Hexagonal K2AgAuTe2 from first principles

The starting structure is a calculated one from the Open Quantum Materials Database.

Structure relaxed by r2SCAN in our DFT code. Relaxed separately: PBEsol (our DFT code), the machine-learned potential MACE-MPA-0 and LAK (VASP).

Computing times, on virtual CPUs of a shared AMD EPYC server
Method | k-points | One run
r2SCAN (our DFT code) | 9×9×4 | 68 s on 1 CPU
r2SCAN (VASP) | 9×9×4 | not given
PBEsol (our DFT code) | 9×9×4 | 47 s on 1 CPU
LAK (VASP) | 9×9×4 | not given
HSE06 (our DFT code) | 9×9×4 | 55 s on 8 CPUs
MACE-MPA-0 | n/a | under 1 s on 1 CPU
One run is the wall time to compute the 6-atom cell from scratch, at fixed geometry with those k-points, plus any analysis of its bands, orbitals and charges, which differs between methods.

The density of states is a broadened average over interpolated bands, and can be 20% or more from the value at the Fermi level itself.

The crystal is hexagonal, P-6m2 (No. 187), with a = 4.748 Å, c = 9.709 Å. Its sites are K 2g (0, 0, 0.250); Ag 1c (1/3, 2/3, 0); Te 1d (1/3, 2/3, 1/2), 1e (2/3, 1/3, 0); Au 1f (2/3, 1/3, 1/2).

Formation energy (eV/atom): r2SCAN gives −0.768, PBEsol gives −0.617, MACE-MPA-0 gives −0.688, LAK gives −0.796
Volume per atom (Å³): r2SCAN gives 31.59, PBEsol gives 30.78, MACE-MPA-0 gives 33.42, LAK gives 33.07
Bulk modulus (GPa): PBEsol gives 30, MACE-MPA-0 gives 23
Density of states at E_F (states/eV per atom): r2SCAN gives 0.03, PBEsol gives 0.03, LAK gives 0.03
Shear modulus (GPa): PBEsol gives 16, MACE-MPA-0 gives 12
Debye temperature from elasticity (K): PBEsol gives 174, MACE-MPA-0 gives 156
Highest phonon at Γ (cm⁻¹): r2SCAN gives 145, PBEsol gives 154, MACE-MPA-0 gives 144

It has no band gap in r2SCAN, and the states at the Fermi level are mainly Te p and Au d.

At 0 K, r2SCAN finds no imaginary vibration at the zone centre.